Computed properties of GaSbTe3 (Immm)

This crystal was modelled from BiSbTe3 (Immm; itself made from Sb2Te3 by substitution) by replacing Bi by Ga.

Method
PBE: plane-wave DFT (VASP), gave the structure
SevenNet-l3i5: machine-learned potential, relaxed for itself

Computing times, on virtual CPUs of a shared server
Method | k-points | One run
PBE (VASP) | 7×7×7 | 3.3 min on 4 CPUs
r2SCAN (VASP) | 7×7×7 | 3.6 min on 12 CPUs
SevenNet-l3i5 | n/a | under 1 s on 1 CPU
One run is the wall time to compute the 10-atom cell from scratch, at fixed geometry with those k-points, plus any analysis of its bands, orbitals and charges, which differs between methods.

The density of states is a broadened average over interpolated bands, and can be 20% or more from the value at the Fermi level itself.

Structure
The crystal is orthorhombic (Immm). Its primitive cell in JSON:
{"lattice_angstrom": [[-4.3361, 0.0, 0.0], [0.0, 6.1544, 0.0], [2.168, -3.0772, -11.2887]], "species": ["Sb", "Sb", "Te", "Te", "Te", "Te", "Te", "Te", "Ga", "Ga"], "fractional": [[0.6999, 0.1999, 0.3998], [0.3001, 0.8001, 0.6002], [0.1076, 0.1076, 0.2151], [0.8924, 0.8924, 0.7849], [0.6896, 0.6896, 0.3791], [0.3104, 0.3104, 0.6209], [0.5, 0.5, 0.0], [0.5, 0.0, 0.0], [0.9043, 0.4043, 0.8086], [0.0957, 0.5957, 0.1914]]}

Properties
Property | Method and value
Formation energy (eV/atom) | PBE gives −0.095, SevenNet-l3i5 gives −0.100
Volume per atom (Å³) | PBE gives 30.12, SevenNet-l3i5 gives 30.31
Density of states at E_F (states/eV per atom) | PBE gives 0.38

It has no band gap in PBE.

Stability
At 0 K, SevenNet-l3i5 finds it unstable, with imaginary vibration at the zone centre (down to 43i cm⁻¹).